LaGdTa2O8 (P-1)

This crystal was modelled from GdTaO4 (P2/c) by making a 2 + 2 superlattice of Gd and La (001) planes.

How was it computed?
The geometry is from PBEsol (VASP, 520 eV cutoff) under symmetry constraints. Single-point runs followed with the hybrid HSE06 (VASP). Values from the machine-learned potential MACE-MPA-0 follow a separate relaxation.

Computing times, on virtual CPUs of a shared AMD EPYC server
Method | k-points | One run
PBEsol (VASP) | 4×4×2 | 11 min on 16 CPUs
r2SCAN (VASP) | 4×4×2 | 15 min on 16 CPUs
HSE06 (VASP) | 2×2×1 | 42 min on 16 CPUs
MACE-MPA-0 | n/a | 1 s on 1 CPU
One run is the wall time to compute the 24-atom cell from scratch, at fixed geometry with those k-points, plus any analysis of its bands, orbitals and charges, which differs between methods.

PBEsol: Without U the 4f levels lie too near the Fermi level. HSE06: An open 4f shell can settle in one of several states. The spins were started parallel, and another order may lie lower.

Where are the atoms?
data_LaGdTa2O8
_symmetry_space_group_name_H-M 'P-1'
_symmetry_Int_Tables_number 2
_cell_length_a 5.227
_cell_length_b 5.575
_cell_length_c 10.801
_cell_angle_alpha 90
_cell_angle_beta 97.04
_cell_angle_gamma 90.07
loop_
_atom_site_label
_atom_site_fract_x
_atom_site_fract_y
_atom_site_fract_z
O1 0.2469 0.9085 0.0536
O2 0.737 0.0913 0.4435
O3 0.258 0.0832 0.8106
O4 0.25 0.1008 0.2988
O5 0.2783 0.5629 0.2438
O6 0.7285 0.4387 0.2496
O7 0.7282 0.5613 0.0025
O8 0.2767 0.4384 0.4961
La1 0.001 0.7679 0.3724
Gd1 0.9999 0.2351 0.1222
Ta1 0.4995 0.3176 0.3721
Ta2 0.4996 0.689 0.1221

What is known of its stability?
At 0 K, MACE-MPA-0 finds no imaginary vibration in a supercell of 48 atoms.

What does the calculation predict?
Method | Band gap (eV) | Formation energy (eV/atom) | Spin moment per atom (μB) | Volume per atom (Å³)
PBEsol | 3.40 | −3.330 | 0.58 | 13.01
HSE06 | 5.50 | n/a | 0.58 | n/a
MACE-MPA-0 | n/a | −3.418 | n/a | 13.56

In PBEsol the valence edge is mainly O p; the conduction edge is mainly Gd f.